Relaxed structures: Fe6GaBi

One point defect at a time was put into Fe6GaBi: Fe vacancy (site 1 of 2); Fe vacancy (site 2 of 2). The perfect cell has 24 atoms. Its lattice was held, and the atoms relaxed.

A neutral Fe vacancy (site 1 of 2) in Fe6GaBi (P-6m2), 24-atom cell, spin-polarized, relaxed in PBEsol:
23
Lattice="5.3096 0 -4.2346 2.6548 -4.5982 4.2346 -2.6548 -4.5982 -4.2346" pbc="T T T"
Fe 2.663 -6 -6.341
Fe 1.455 -3.936 -6.287
Fe 3.803 -3.935 -6.346
Bi 2.858 -7.669 -4.227
Fe 1.35 -5.337 -4.234
Fe 3.815 -5.225 -4.226
Fe 2.586 -3.088 -4.229
Fe 4.024 -0.783 -4.219
Fe 1.465 -3.896 -2.157
Ga 0.007 -6.138 -2.085
Ga 5.303 -6.138 -2.15
Fe 2.655 -5.987 -2.117
Fe 3.845 -3.896 -2.078
Ga 2.655 -1.543 -2.117
Bi 2.451 -7.669 -0.008
Fe 3.96 -5.337 -0.001
Fe 1.495 -5.225 -0.009
Bi 0 -3.077 0
Fe 2.723 -3.088 -0.005
Fe 1.285 -0.783 -0.016
Fe 2.646 -6 2.106
Fe 1.506 -3.935 2.111
Fe 3.854 -3.936 2.053

A neutral Fe vacancy (site 2 of 2) in Fe6GaBi (P-6m2), 24-atom cell, spin-polarized, relaxed in PBEsol:
23
Lattice="5.3096 0 -4.2346 2.6548 -4.5982 4.2346 -2.6548 -4.5982 -4.2346" pbc="T T T"
Fe 3.632 -4.044 -6.375
Fe 1.316 -3.893 -6.265
Fe 1.396 -5.321 -4.262
Fe -1.265 -5.322 -4.243
Fe 3.914 -5.321 -4.207
Fe 2.655 -3.066 -4.235
Fe 4.16 -0.645 -4.205
Bi 0.002 -2.967 -3.956
Fe 3.993 -3.893 -2.204
Ga 2.635 -1.53 -2.151
Fe 5.259 -1.496 -2.151
Ga 0 -6.161 -2.117
Fe 2.706 -6.094 -2.083
Ga 5.329 -6.128 -2.083
Fe 1.678 -4.044 -2.095
Bi -0.002 -2.967 -0.278
Fe 0.005 -7.684 -0.002
Fe 1.265 -5.322 0.009
Fe 3.804 -5.243 -0.029
Fe 2.65 -3.086 0.002
Bi 5.31 -3.08 0
Fe 1.469 -3.942 2.028
Fe 3.84 -3.942 2.206
